Monoclinic MnCo2Pd3Ni9 from first principles

MnCo2Pd3Ni9 was built from CoPdNi3 (R3m; itself made from Ni by substitution) by replacing 33.3% of the Co by Mn in an ordered pattern.

We optimised the atoms and lattice with plane-wave PBEsol in VASP, keeping the symmetry. We then ran r2SCAN (VASP) on the result. For comparison we relaxed it with the machine-learned potential PET-OMat-S.

Computing times, on virtual CPUs of a shared Intel Xeon server
Method | k-points | One run
PBEsol (VASP) | 8×8×3 | 3.9 min on 16 CPUs
r2SCAN (VASP) | 8×8×3 | 13 min on 16 CPUs
PET-OMat-S | n/a | under 1 s on 1 CPU
One run is the wall time to compute the 15-atom cell from scratch, at fixed geometry with those k-points, plus any analysis of its bands, orbitals and charges, which differs between methods.

The formation energy's elemental references include antiferromagnetic fcc Mn. The spins were started parallel, and another order may lie lower.

The crystal is monoclinic (Cm). Its primitive cell in POSCAR format:
MnCo2Pd3Ni9
1.0
-0.0005 4.4145 0.0009
3.8228 -2.2077 0.0009
-1.2778 -0.7377 -10.2303
Mn Co Ni Pd
1 2 9 3
Direct
0.0654 0.7321 0.1964
0.3988 0.3989 0.1967
0.7322 0.0654 0.1967
0.0015 0.0036 0.0037
0.337 0.6682 0.0037
0.6654 0.332 0.0037
0.7939 0.7954 0.3871
0.1288 0.4606 0.3871
0.4642 0.1309 0.3871
0.2698 0.9364 0.8119
0.6051 0.604 0.8122
0.9373 0.2718 0.8122
0.5333 0.8668 0.6004
0.8672 0.5339 0.6007
0.2002 0.1999 0.6004

Method | Formation energy (eV/atom) | Spin moment per atom (μB) | Volume per atom (Å³) | Bulk modulus (GPa)
PBEsol | 0.066 | 0.86 | 11.51 | n/a
PET-OMat-S | 0.047 | n/a | 11.99 | 184
r2SCAN | n/a | 0.95 | n/a | n/a

It has no band gap in PBEsol, and the states at the Fermi level are mainly Ni d.

At 0 K, PET-OMat-S finds no imaginary vibration in a supercell of 60 atoms. In PBEsol it is unstable against its elements.